Relaxed structures: Ti5VNiPd

Biaxial strain was applied to Ti5VNiPd in the (100) plane. Positive strain is tensile. Indices refer to the conventional cell of the ordered crystal (Pmm2). On the tetragonal axes of the simpler crystal in which Ni and Pd aren't told apart, (100) is of the type {100}. The atoms and the rest of the lattice relaxed, so that the only stress is the imposed one.

Ti5VNiPd (Pmm2), relaxed in r2SCAN (our DFT code):
{"group": "Pmm2", "cell": {"a": 4.945, "b": 4.961, "c": 4.89}, "sites": [["Ni", "1c", 0.5, 0, 0.748], ["Pd", "1b", 0, 0.5, 0.2505], ["Ti", "1a", 0, 0, 0.9934], ["Ti", "2f", 0.2534, 0.5, 0.7479], ["Ti", "2h", 0.5, 0.2419, 0.2543], ["V", "1a", 0, 0, 0.5037]]}

Ti5VNiPd (Pmm2), relaxed in PBEsol (our DFT code):
{"group": "Pmm2", "cell": {"a": 4.9, "b": 4.912, "c": 4.861}, "sites": [["Ni", "1c", 0.5, 0, 0.7484], ["Pd", "1b", 0, 0.5, 0.2503], ["Ti", "1a", 0, 0, 0.9934], ["Ti", "2f", 0.2531, 0.5, 0.7478], ["Ti", "2h", 0.5, 0.2423, 0.2542], ["V", "1a", 0, 0, 0.5038]]}

Ti5VNiPd (Pmm2), relaxed in r2SCAN+SOC (our DFT code):
{"group": "Pmm2", "cell": {"a": 4.944, "b": 4.961, "c": 4.888}, "sites": [["Ni", "1c", 0.5, 0, 0.7478], ["Pd", "1b", 0, 0.5, 0.2506], ["Ti", "1a", 0, 0, 0.9932], ["Ti", "2f", 0.254, 0.5, 0.7478], ["Ti", "2h", 0.5, 0.2414, 0.2542], ["V", "1a", 0, 0, 0.5044]]}

Ti5VNiPd (Pmm2), relaxed in rMS-RPBEl (VASP):
{"group": "Pmm2", "cell": {"a": 4.969, "b": 4.978, "c": 4.909}, "sites": [["Ni", "1c", 0.5, 0, 0.748], ["Pd", "1b", 0, 0.5, 0.251], ["Ti", "1a", 0, 0, 0.9944], ["Ti", "2f", 0.252, 0.5, 0.7481], ["Ti", "2h", 0.5, 0.2439, 0.2544], ["V", "1a", 0, 0, 0.5017]]}

Ti5VNiPd (Pmm2), relaxed in HSE06 (our DFT code):
{"group": "Pmm2", "cell": {"a": 4.948, "b": 4.962, "c": 4.861}, "sites": [["Ni", "1c", 0.5, 0, 0.7465], ["Pd", "1b", 0, 0.5, 0.2519], ["Ti", "1a", 0, 0, 0.9933], ["Ti", "2f", 0.2542, 0.5, 0.7485], ["Ti", "2h", 0.5, 0.2422, 0.2546], ["V", "1a", 0, 0, 0.502]]}

Ti5VNiPd (Pmm2), relaxed in optB88-vdW (SIESTA):
{"group": "Pmm2", "cell": {"a": 4.954, "b": 4.963, "c": 4.901}, "sites": [["Ni", "1c", 0.5, 0, 0.7496], ["Pd", "1b", 0, 0.5, 0.2492], ["Ti", "1a", 0, 0, 0.9934], ["Ti", "2f", 0.2529, 0.5, 0.7475], ["Ti", "2h", 0.5, 0.2427, 0.2546], ["V", "1a", 0, 0, 0.5035]]}

Ti5VNiPd (Pmm2), +1.5% biaxial strain in the (100) plane, relaxed in r2SCAN (our DFT code):
{"group": "Pmm2", "cell": {"a": 4.883, "b": 5.035, "c": 4.963}, "sites": [["Ni", "1c", 0.5, 0, 0.7473], ["Pd", "1b", 0, 0.5, 0.2505], ["Ti", "1a", 0, 0, 0.9924], ["Ti", "2f", 0.253, 0.5, 0.748], ["Ti", "2h", 0.5, 0.2412, 0.2556], ["V", "1a", 0, 0, 0.5025]]}

Ti5VNiPd (Pmm2), +1.5% biaxial strain in the (100) plane, relaxed in PBEsol (our DFT code):
{"group": "Pmm2", "cell": {"a": 4.843, "b": 4.985, "c": 4.934}, "sites": [["Ni", "1c", 0.5, 0, 0.7479], ["Pd", "1b", 0, 0.5, 0.2502], ["Ti", "1a", 0, 0, 0.9925], ["Ti", "2f", 0.2527, 0.5, 0.7479], ["Ti", "2h", 0.5, 0.2418, 0.2555], ["V", "1a", 0, 0, 0.5025]]}

Ti5VNiPd (Pmm2), +1.5% biaxial strain in the (100) plane, relaxed in r2SCAN+SOC (our DFT code):
{"group": "Pmm2", "cell": {"a": 4.881, "b": 5.035, "c": 4.961}, "sites": [["Ni", "1c", 0.5, 0, 0.7471], ["Pd", "1b", 0, 0.5, 0.2504], ["Ti", "1a", 0, 0, 0.9923], ["Ti", "2f", 0.2535, 0.5, 0.748], ["Ti", "2h", 0.5, 0.2408, 0.2555], ["V", "1a", 0, 0, 0.5031]]}

Ti5VNiPd (Pmm2), +3% biaxial strain in the (100) plane, relaxed in r2SCAN (our DFT code):
{"group": "Pmm2", "cell": {"a": 4.822, "b": 5.11, "c": 5.036}, "sites": [["Ni", "1c", 0.5, 0, 0.7465], ["Pd", "1b", 0, 0.5, 0.2502], ["Ti", "1a", 0, 0, 0.9913], ["Ti", "2f", 0.2527, 0.5, 0.7481], ["Ti", "2h", 0.5, 0.2405, 0.2573], ["V", "1a", 0, 0, 0.5013]]}

Ti5VNiPd (Pmm2), +3% biaxial strain in the (100) plane, relaxed in PBEsol (our DFT code):
{"group": "Pmm2", "cell": {"a": 4.786, "b": 5.059, "c": 5.007}, "sites": [["Ni", "1c", 0.5, 0, 0.7474], ["Pd", "1b", 0, 0.5, 0.25], ["Ti", "1a", 0, 0, 0.9915], ["Ti", "2f", 0.2523, 0.5, 0.748], ["Ti", "2h", 0.5, 0.2412, 0.2571], ["V", "1a", 0, 0, 0.501]]}

Ti5VNiPd (Pmm2), +3% biaxial strain in the (100) plane, relaxed in r2SCAN+SOC (our DFT code):
{"group": "Pmm2", "cell": {"a": 4.82, "b": 5.11, "c": 5.035}, "sites": [["Ni", "1c", 0.5, 0, 0.7463], ["Pd", "1b", 0, 0.5, 0.2501], ["Ti", "1a", 0, 0, 0.9913], ["Ti", "2f", 0.253, 0.5, 0.7481], ["Ti", "2h", 0.5, 0.2402, 0.2572], ["V", "1a", 0, 0, 0.5017]]}

Ti5VNiPd (Pmm2), +4.5% biaxial strain in the (100) plane, relaxed in r2SCAN (our DFT code):
{"group": "Pmm2", "cell": {"a": 4.76, "b": 5.184, "c": 5.11}, "sites": [["Ni", "1c", 0.5, 0, 0.7453], ["Pd", "1b", 0, 0.5, 0.2496], ["Ti", "1a", 0, 0, 0.9901], ["Ti", "2f", 0.2523, 0.5, 0.7482], ["Ti", "2h", 0.5, 0.2398, 0.2595], ["V", "1a", 0, 0, 0.4997]]}

Ti5VNiPd (Pmm2), +4.5% biaxial strain in the (100) plane, relaxed in PBEsol (our DFT code):
{"group": "Pmm2", "cell": {"a": 4.727, "b": 5.133, "c": 5.08}, "sites": [["Ni", "1c", 0.5, 0, 0.7466], ["Pd", "1b", 0, 0.5, 0.2494], ["Ti", "1a", 0, 0, 0.9905], ["Ti", "2f", 0.252, 0.5, 0.748], ["Ti", "2h", 0.5, 0.2407, 0.2592], ["V", "1a", 0, 0, 0.4992]]}

Ti5VNiPd (Pmm2), +4.5% biaxial strain in the (100) plane, relaxed in r2SCAN+SOC (our DFT code):
{"group": "Pmm2", "cell": {"a": 4.76, "b": 5.184, "c": 5.108}, "sites": [["Ni", "1c", 0.5, 0, 0.7451], ["Pd", "1b", 0, 0.5, 0.2495], ["Ti", "1a", 0, 0, 0.9903], ["Ti", "2f", 0.2525, 0.5, 0.7481], ["Ti", "2h", 0.5, 0.2398, 0.2594], ["V", "1a", 0, 0, 0.5]]}

Ti5VNiPd (Pmm2), +4.5% biaxial strain in the (100) plane, relaxed in rMS-RPBEl (VASP):
{"group": "Pmm2", "cell": {"a": 4.802, "b": 5.201, "c": 5.131}, "sites": [["Ni", "1c", 0.5, 0, 0.7443], ["Pd", "1b", 0, 0.5, 0.25], ["Ti", "1a", 0, 0, 0.9919], ["Ti", "2f", 0.2513, 0.5, 0.7483], ["Ti", "2h", 0.5, 0.242, 0.2593], ["V", "1a", 0, 0, 0.4986]]}

Ti5VNiPd (Pmm2), +4.5% biaxial strain in the (100) plane, relaxed in HSE06 (our DFT code):
{"group": "Pmm2", "cell": {"a": 4.75, "b": 5.184, "c": 5.08}, "sites": [["Ni", "1c", 0.5, 0, 0.7436], ["Pd", "1b", 0, 0.5, 0.2501], ["Ti", "1a", 0, 0, 0.9877], ["Ti", "2f", 0.2534, 0.5, 0.7498], ["Ti", "2h", 0.5, 0.2384, 0.2614], ["V", "1a", 0, 0, 0.4962]]}

Ti5VNiPd (Pmm2), +4.5% biaxial strain in the (100) plane, relaxed in optB88-vdW (SIESTA):
{"group": "Pmm2", "cell": {"a": 4.765, "b": 5.187, "c": 5.121}, "sites": [["Ni", "1c", 0.5, 0, 0.7489], ["Pd", "1b", 0, 0.5, 0.2478], ["Ti", "1a", 0, 0, 0.9896], ["Ti", "2f", 0.2518, 0.5, 0.7479], ["Ti", "2h", 0.5, 0.241, 0.2602], ["V", "1a", 0, 0, 0.4976]]}

Ti5VNiPd (Pmm2), +4.5% biaxial strain in the (100) plane, other dimensions held, relaxed in r2SCAN (our DFT code):
{"group": "Pmm2", "cell": {"a": 4.945, "b": 5.184, "c": 5.11}, "sites": [["Ni", "1c", 0.5, 0, 0.745], ["Pd", "1b", 0, 0.5, 0.2503], ["Ti", "1a", 0, 0, 0.9922], ["Ti", "2f", 0.2518, 0.5, 0.7478], ["Ti", "2h", 0.5, 0.2416, 0.258], ["V", "1a", 0, 0, 0.501]]}

Ti5VNiPd (Pmm2), +4.5% biaxial strain in the (100) plane, other dimensions held, relaxed in PBEsol (our DFT code):
{"group": "Pmm2", "cell": {"a": 4.9, "b": 5.133, "c": 5.08}, "sites": [["Ni", "1c", 0.5, 0, 0.7461], ["Pd", "1b", 0, 0.5, 0.25], ["Ti", "1a", 0, 0, 0.9923], ["Ti", "2f", 0.2515, 0.5, 0.7476], ["Ti", "2h", 0.5, 0.2422, 0.2578], ["V", "1a", 0, 0, 0.5009]]}

Ti5VNiPd (Pmm2), +4.5% biaxial strain in the (100) plane, other dimensions held, relaxed in r2SCAN+SOC (our DFT code):
{"group": "Pmm2", "cell": {"a": 4.944, "b": 5.184, "c": 5.108}, "sites": [["Ni", "1c", 0.5, 0, 0.7447], ["Pd", "1b", 0, 0.5, 0.2502], ["Ti", "1a", 0, 0, 0.9923], ["Ti", "2f", 0.2522, 0.5, 0.7477], ["Ti", "2h", 0.5, 0.2413, 0.258], ["V", "1a", 0, 0, 0.5014]]}
